Relaxed structures: ZrCrNi4

In ZrCrNi4, one Zr atom in 4 was replaced by Nb or Ta. All runs used one cell of 24 atoms, in which the atoms and the lattice relaxed.

ZrCrNi4 (F-43m), spin-polarized, not the ground state, relaxed in HSE06 (doubtful):
{"group": "F-43m", "cell": {"a": 6.793}, "sites": [["Cr", "4d", 0.25, 0.25, 0.75], ["Ni", "16e", 0.1242, 0.1242, 0.3758], ["Zr", "4a", 0, 0, 0]]}

Nb substituting for Zr in ZrCrNi4 (F-43m), 1 in 4, spin-polarized, not the ground state, relaxed in PBEsol:
{"group": "P-43m", "cell": {"a": 6.677}, "sites": [["Cr", "4e", 0.2456, 0.2456, 0.7544], ["Nb", "1a", 0, 0, 0], ["Ni", "4e", 0.3757, 0.3757, 0.3757], ["Ni", "12i", 0.1228, 0.1228, 0.3731], ["Zr", "3c", 0, 0.5, 0.5]]}

Nb substituting for Zr in ZrCrNi4 (F-43m), 1 in 4, spin-polarized, not the ground state, relaxed in r2SCAN:
{"group": "P-43m", "cell": {"a": 6.729}, "sites": [["Cr", "4e", 0.2461, 0.2461, 0.7539], ["Nb", "1a", 0, 0, 0], ["Ni", "4e", 0.3757, 0.3757, 0.3757], ["Ni", "12i", 0.1227, 0.1227, 0.3729], ["Zr", "3c", 0, 0.5, 0.5]]}

Nb substituting for Zr in ZrCrNi4 (F-43m), 1 in 4, spin-polarized, not the ground state, relaxed in HSE06 (doubtful):
{"group": "P-43m", "cell": {"a": 6.765}, "sites": [["Cr", "4e", 0.246, 0.246, 0.754], ["Nb", "1a", 0, 0, 0], ["Ni", "4e", 0.3756, 0.3756, 0.3756], ["Ni", "12i", 0.1228, 0.1228, 0.3729], ["Zr", "3c", 0, 0.5, 0.5]]}

Ta substituting for Zr in ZrCrNi4 (F-43m), 1 in 4, spin-polarized, not the ground state, relaxed in PBEsol:
{"group": "P-43m", "cell": {"a": 6.674}, "sites": [["Cr", "4e", 0.2462, 0.2462, 0.7538], ["Ni", "4e", 0.3757, 0.3757, 0.3757], ["Ni", "12i", 0.1224, 0.1224, 0.3722], ["Ta", "1a", 0, 0, 0], ["Zr", "3c", 0, 0.5, 0.5]]}

Ta substituting for Zr in ZrCrNi4 (F-43m), 1 in 4, spin-polarized, not the ground state, relaxed in r2SCAN:
{"group": "P-43m", "cell": {"a": 6.725}, "sites": [["Cr", "4e", 0.2464, 0.2464, 0.7536], ["Ni", "4e", 0.3756, 0.3756, 0.3756], ["Ni", "12i", 0.1222, 0.1222, 0.3718], ["Ta", "1a", 0, 0, 0], ["Zr", "3c", 0, 0.5, 0.5]]}

Ta substituting for Zr in ZrCrNi4 (F-43m), 1 in 4, spin-polarized, not the ground state, relaxed in HSE06 (doubtful):
{"group": "P-43m", "cell": {"a": 6.762}, "sites": [["Cr", "4e", 0.2464, 0.2464, 0.7536], ["Ni", "4e", 0.3756, 0.3756, 0.3756], ["Ni", "12i", 0.1223, 0.1223, 0.3719], ["Ta", "1a", 0, 0, 0], ["Zr", "3c", 0, 0.5, 0.5]]}
